Relaxed structures: Fe2MnPd

Hydrostatic pressure was applied to Fe2MnPd. The atoms and the lattice relaxed at each pressure.

Fe2MnPd (Fm-3m), at 5 GPa, spin-polarized, relaxed in PBEsol (our DFT code) (doubtful):
{"group": "Fm-3m", "cell": {"a": 5.775}, "sites": [["Fe", "8c", 0.25, 0.25, 0.25], ["Mn", "4a", 0, 0, 0], ["Pd", "4b", 0, 0, 0.5]]}

Fe2MnPd (Fm-3m), at 5 GPa, spin-polarized, relaxed in r2SCAN (VASP) (doubtful):
{"group": "Fm-3m", "cell": {"a": 5.924}, "sites": [["Fe", "8c", 0.25, 0.25, 0.25], ["Mn", "4a", 0, 0, 0], ["Pd", "4b", 0, 0, 0.5]]}

Fe2MnPd (Fm-3m), at 5 GPa, spin-polarized, relaxed in MS-PBEl (VASP):
{"group": "Fm-3m", "cell": {"a": 5.89}, "sites": [["Fe", "8c", 0.25, 0.25, 0.25], ["Mn", "4a", 0, 0, 0], ["Pd", "4b", 0, 0, 0.5]]}

Fe2MnPd (Fm-3m), at 10 GPa, spin-polarized, relaxed in PBEsol (our DFT code) (doubtful):
{"group": "Fm-3m", "cell": {"a": 5.729}, "sites": [["Fe", "8c", 0.25, 0.25, 0.25], ["Mn", "4a", 0, 0, 0], ["Pd", "4b", 0, 0, 0.5]]}

Fe2MnPd (Fm-3m), at 10 GPa, spin-polarized, relaxed in LDA (GPAW) (doubtful):
{"group": "Fm-3m", "cell": {"a": 5.631}, "sites": [["Fe", "8c", 0.25, 0.25, 0.25], ["Mn", "4a", 0, 0, 0], ["Pd", "4b", 0, 0, 0.5]]}

Fe2MnPd (Fm-3m), at 10 GPa, spin-polarized, relaxed in r2SCAN (VASP) (doubtful):
{"group": "Fm-3m", "cell": {"a": 5.869}, "sites": [["Fe", "8c", 0.25, 0.25, 0.25], ["Mn", "4a", 0, 0, 0], ["Pd", "4b", 0, 0, 0.5]]}

Fe2MnPd (Fm-3m), at 15 GPa, spin-polarized, relaxed in PBEsol (our DFT code) (doubtful):
{"group": "Fm-3m", "cell": {"a": 5.687}, "sites": [["Fe", "8c", 0.25, 0.25, 0.25], ["Mn", "4a", 0, 0, 0], ["Pd", "4b", 0, 0, 0.5]]}

Fe2MnPd (Fm-3m), at 15 GPa, spin-polarized, relaxed in r2SCAN (VASP) (doubtful):
{"group": "Fm-3m", "cell": {"a": 5.821}, "sites": [["Fe", "8c", 0.25, 0.25, 0.25], ["Mn", "4a", 0, 0, 0], ["Pd", "4b", 0, 0, 0.5]]}

Fe2MnPd (Fm-3m), at 15 GPa, spin-polarized, relaxed in MS-PBEl (VASP):
{"group": "Fm-3m", "cell": {"a": 5.739}, "sites": [["Fe", "8c", 0.25, 0.25, 0.25], ["Mn", "4a", 0, 0, 0], ["Pd", "4b", 0, 0, 0.5]]}

Fe2MnPd (Fm-3m), at 20 GPa, spin-polarized, relaxed in PBEsol (our DFT code) (doubtful):
{"group": "Fm-3m", "cell": {"a": 5.648}, "sites": [["Fe", "8c", 0.25, 0.25, 0.25], ["Mn", "4a", 0, 0, 0], ["Pd", "4b", 0, 0, 0.5]]}

Fe2MnPd (Fm-3m), at 20 GPa, spin-polarized, relaxed in r2SCAN (VASP) (doubtful):
{"group": "Fm-3m", "cell": {"a": 5.779}, "sites": [["Fe", "8c", 0.25, 0.25, 0.25], ["Mn", "4a", 0, 0, 0], ["Pd", "4b", 0, 0, 0.5]]}

Fe2MnPd (Fm-3m), at 20 GPa, spin-polarized, relaxed in MS-PBEl (VASP):
{"group": "Fm-3m", "cell": {"a": 5.698}, "sites": [["Fe", "8c", 0.25, 0.25, 0.25], ["Mn", "4a", 0, 0, 0], ["Pd", "4b", 0, 0, 0.5]]}
